Relaxed structures: SnSeS

Biaxial strain was applied to SnSeS in the (001) plane. Positive strain is tensile. Indices refer to the conventional cell of the ordered crystal (P1). On the hexagonal axes of the simpler crystal in which Se and S aren't told apart, (001) is of the type {0001}. The atoms and the rest of the lattice relaxed, so that the only stress is the imposed one.

SnSeS (P1), -0.5% biaxial strain in the (001) plane, relaxed in PBE+D3(BJ) (VASP):
9
Lattice="3.2348 5.6007 -0.0004 -3.2327 5.6007 -0.0012 0.0116 -3.7605 5.9568" pbc="T T T"
S 2.165 3.732 1.445
Se -1.075 1.878 1.605
Se -1.091 5.593 1.603
Se 1.102 5.565 4.316
S 1.088 1.851 4.475
S -2.148 3.703 4.471
Sn 0.059 -0.026 5.94
Sn 3.223 1.84 5.935
Sn -0.011 3.707 5.944

SnSeS (P1), +0.5% biaxial strain in the (001) plane, relaxed in PBE+D3(BJ) (VASP):
9
Lattice="3.2673 5.6569 -0.0001 -3.2652 5.657 0.0016 0.0094 -3.7967 5.8956" pbc="T T T"
S 2.187 3.769 1.434
Se -1.086 1.897 1.594
Se -1.101 5.649 1.591
Se 1.11 5.623 4.269
S 1.097 1.871 4.427
S -2.173 3.743 4.425
Sn 0.061 -0.025 5.88
Sn 3.251 1.86 5.874
Sn -0.015 3.746 5.885

SnSeS (P1), +1% biaxial strain in the (001) plane, relaxed in PBE+D3(BJ) (VASP):
9
Lattice="3.2836 5.6851 0.0015 -3.2815 5.6851 0.0021 0.0105 -3.8145 5.86" pbc="T T T"
S 2.197 3.787 1.428
Se -1.091 1.906 1.587
Se -1.107 5.677 1.585
Se 1.117 5.652 4.243
S 1.104 1.882 4.4
S -2.182 3.763 4.397
Sn 0.064 -0.024 5.845
Sn 3.268 1.871 5.841
Sn -0.014 3.765 5.851

SnSeS (P1), +1% biaxial strain in the (001) plane, other dimensions held, relaxed in PBE+D3(BJ) (VASP):
9
Lattice="3.2836 5.6851 0 -3.2815 5.6851 0 0.0111 -3.8164 5.9261" pbc="T T T"
S 2.197 3.788 1.428
Se -1.092 1.906 1.589
Se -1.106 5.678 1.586
Se 1.117 5.65 4.303
S 1.104 1.879 4.463
S -2.181 3.76 4.459
Sn 0.064 -0.026 5.909
Sn 3.269 1.869 5.905
Sn -0.013 3.764 5.914
